Relaxed structures: SiO2

Films of SiO2 with (110) faces were cut to different thicknesses. Each has the bulk's composition, and bare surfaces. The in-plane lattice was held at the bulk's, and all atoms relaxed.

The (110) surface of SiO2 (C2221), 4.3 Å film, relaxed in r2SCAN:
12
Lattice="8.2222 0 0 0 5.0464 0 0 0 16.4213" pbc="T T F"
O 4.483 1.217 7.095
O 7.851 1.216 7.095
O 2.056 2.356 7.505
Si 0.542 2.24 8.022
Si 3.569 2.241 8.022
O 0 3.742 8.211
O 4.111 3.743 8.21
Si 4.653 0.198 8.4
Si 7.68 0.197 8.4
O 6.167 0.083 8.916
O 0.372 1.222 9.326
O 3.74 1.223 9.326

The (110) surface of SiO2 (C2221), 13.0 Å film, relaxed in r2SCAN:
36
Lattice="8.2222 0 0 0 5.0464 0 0 0 25.1121" pbc="T T F"
O 4.968 2.228 6.826
O 2.213 2.098 7.28
O 8.113 0.72 7.45
Si 0.715 2.049 7.623
Si 3.844 2.376 7.847
O 8.11 3.266 8.145
O 3.571 3.824 8.59
Si 7.59 4.74 8.618
O 6.039 4.769 8.86
O 3.869 1.327 9.135
Si 4.484 4.908 9.332
O 0.219 0.151 9.913
O 4.508 4.626 10.942
Si 0.439 4.814 11.484
O 8.032 3.345 11.704
O 2.009 4.813 11.783
Si 3.556 4.975 12.189
O 7.889 0.83 12.406
O 3.778 1.439 12.707
Si 7.667 2.34 12.923
O 6.12 2.503 13.33
O 3.921 3.97 13.409
Si 4.55 2.501 13.628
O 0.397 2.689 14.17
O 4.33 2.118 15.199
Si 0.373 2.408 15.78
O 7.98 0.942 15.977
O 1.928 2.546 16.252
Si 3.479 2.575 16.494
O 7.682 3.491 16.522
O 3.999 4.05 16.967
Si 7.955 4.94 17.265
Si 4.826 0.22 17.489
O 4.002 1.549 17.662
O 6.324 0.171 17.832
O 0.857 0.041 18.286
